Triclinic Ag6MnV2F18 from first principles

The starting structure is that of Li2MnF6 (P-3m1), with the Mn on one of its sites replaced by V, and Li replaced by Ag.

VASP relaxed the atoms and the lattice in PBE+U, with PBE PAW potentials (F, V_pv, Mn_pv, Ag), a 520 eV cutoff, Gaussian smearing of 0.05 eV, U = 3.25 eV on V d, U = 3.9 eV on Mn d and 3×3×5 k-points along the computed cell's own vectors. r2SCAN was run once at that geometry, with no U, from the same starting spins. The spins are collinear and spin–orbit coupling is left out, so no moment has an orbital part. An atom's moment is the part within a sphere round it, so the atoms' moments needn't add up to the cell's. In a test, such moments on V to Ni lay typically 0.2 to 0.4 μB from measured ordered moments. In a test, a search of spin orders like the one below ended with antiparallel spins for three in four known antiferromagnets, and with parallel ones for seven in eight ferromagnets.

Computing times, on virtual CPUs of a shared server
Method | k-points | Work | Runs | Total CPU time
PBE+U (VASP) | 3×3×5 | 1 cell of 27 atoms, relaxed | 20 | 48 h
r2SCAN (VASP) | 3×3×5 | 1 cell of 27 atoms, fixed geometry | 1 | 6.7 h
A total includes any relaxation, mostly from another method's geometry, and further runs for band edges, spin states, other properties or references, whose cells and meshes can differ.

The relaxed crystal lies within 0.1 Å of the higher symmetry C2/m. In a test of crystals so near a higher symmetry, about one in twenty had stopped over 1 meV per atom short of its minimum. The PBE+U formation energy is against the pure elements, each relaxed by the same method but with no U on V or Mn. It includes the fitted corrections of Wang et al. (2021) that the Materials Project uses: −0.462 eV for each F, −1.700 eV for each V and −1.668 eV for each Mn. In a test on known compounds, such values lay typically 0.05 eV per atom from measured enthalpies, and over 0.18 in one case of ten. It doesn't show whether the crystal is stable against other compounds.

The crystal is triclinic, P-1 (No. 2), with a = 4.985 Å, b = 9.842 Å, c = 10.032 Å, α = 60.7°, β = 86.4°, γ = 90.0°. These and the sites are of the conventional cell, and the computed one has 27 atoms.

Element | Site | Position | Spin moment in PBE+U (μB) | Spin moment in r2SCAN (μB)
F | 2i | 0.7247, 0.0895, 0.3219 | −0.01 | 0.01
F | 2i | 0.3057, 0.1808, 0.4113 | −0.02 | 0.01
F | 2i | 0.6949, 0.0902, 0.5904 | −0.02 | 0.01
F | 2i | 0.2566, 0.2428, 0.7404 | 0.00 | 0.01
F | 2i | 0.7438, 0.4830, 0.2584 | 0.00 | 0.01
F | 2i | 0.2186, 0.2483, 0.0026 | −0.02 | −0.02
F | 2i | 0.2074, 0.5722, 0.0791 | 0.00 | 0.01
F | 2i | 0.2069, 0.8485, 0.0806 | 0.00 | 0.01
F | 2i | 0.1710, 0.5784, 0.3416 | −0.02 | −0.03
V | 2i | 0.0209, 0.3350, 0.8303 | 1.00 | 0.99
Mn | 1f | 1/2, 0, 1/2 | 3.06 | 2.87
Ag | 2i | 0.4989, 0.3413, 0.1489 | −0.01 | −0.01
Ag | 2i | 0.5045, 0.3554, 0.5005 | −0.01 | −0.01
Ag | 2i | 0.5047, 0.0101, 0.1484 | −0.01 | −0.01

Net spin moment of the 27-atom cell: PBE+U gives 5.00 μB, r2SCAN gives 5.00 μB
Formation energy: PBE+U gives −2.178 eV/atom
Volume: PBE+U gives 15.85 Å³ per atom

In PBE+U the state given has parallel spins, and a gap at the computed k-points. Its spins started with sizes of 3 μB on V and 5 μB on Mn. The crystal was first relaxed from a start with parallel spins, and two other patterns of signs were then tried at that geometry. The first state was taken further. The nearest other had antiparallel spins that don't cancel, with a net moment of 1.00 μB for this cell, and lay 2 meV per atom of Mn or V above it. So small a difference leaves the true order open. While the symmetry was kept, the lowest of these states had partly filled d levels and no gap. So it was relaxed again with no symmetry, which lets the d orbitals fill otherwise. That lowered it by 34 meV per atom, and gave the structure and values here. The orders weren't compared again. Any distortions of under 0.02 Å were then averaged out. The crystal started in the space group P-3m1 and ended in P-1. That change may belong to this one state at 0 K, and need not be seen in a sample.